Relaxed structures: Si2CGe

The amount of In in Si2CGe was varied, by putting it in place of one Si atom (3-fold site) in cells of 32, 16 and 8 atoms. In each cell the atoms and the lattice relaxed.

In substituting for Si (3-fold site) in Si2CGe (Pmn21), 6.25% In, relaxed in PBEsol (GPAW):
32
Lattice="-6.8334 -0.0024 -4.9761 6.8334 -0.0024 -4.9761 0 -7.1626 -4.9798" pbc="T T T"
Si 0 -4.857 -10.899
C -3.442 -6.489 -10.005
C 0 -6.53 -9.976
C 3.442 -6.489 -10.005
Ge 0 -2.726 -9.921
Si -5.141 -6.479 -8.887
Si -1.761 -6.516 -8.948
Si 1.761 -6.516 -8.948
Si 5.141 -6.479 -8.887
Si -1.724 -2.37 -8.383
Si 1.724 -2.37 -8.383
Ge -1.695 -4.572 -7.504
Ge 1.695 -4.572 -7.504
Ge -5.102 -4.54 -7.496
Ge 5.102 -4.54 -7.496
C -1.674 -0.67 -7.481
C 1.674 -0.67 -7.481
Si -3.373 -0.645 -6.46
Si 3.373 -0.645 -6.46
Si 0 -0.672 -6.425
Si -3.398 -4.815 -5.933
Si 0 -4.783 -5.878
Si 3.398 -4.815 -5.933
Ge -3.461 -2.615 -5.077
Ge 3.461 -2.615 -5.077
Ge 0 -2.583 -4.988
C 0 -6.347 -4.836
Si -1.791 -2.353 -3.478
Si 1.791 -2.353 -3.478
C -1.938 -0.677 -2.642
C 1.938 -0.677 -2.642
In 0 -0.691 -1.499

In substituting for Si (3-fold site) in Si2CGe (Pmn21), 12.5% In, relaxed in PBEsol (GPAW):
16
Lattice="-3.4041 -0.0049 -5.0695 3.4041 -0.0049 -5.0695 0 -7.2207 -0.0075" pbc="T T T"
Ge -1.66 -4.601 -7.637
Ge 1.66 -4.601 -7.637
In 0 -0.684 -6.573
Si 0 -4.862 -5.983
Ge 0 -2.742 -5.104
C 0 -6.393 -4.957
Si -1.667 -6.55 -4.012
Si 1.667 -6.55 -4.012
Si -1.664 -2.39 -3.495
Si 1.664 -2.39 -3.495
C -1.533 -0.692 -2.692
C 1.533 -0.692 -2.692
Si 0 -0.651 -1.54
Si 0 -4.857 -0.959
Ge 0 -2.611 -0.057
C 0 -6.558 -0.047

In substituting for Si (3-fold site) in Si2CGe (Pmn21), 25% In, relaxed in PBEsol (GPAW):
8
Lattice="-3.3227 0 0 0 -0.0338 -5.3629 0 -7.3198 -0.0505" pbc="T T T"
C 0 -6.496 -5.292
Si -1.661 -6.654 -4.283
Si -1.661 -2.468 -3.712
C -1.661 -0.76 -3.036
Ge -1.661 -4.702 -2.733
In 0 -0.668 -1.585
Si 0 -4.918 -0.963
Ge 0 -2.748 -0.05
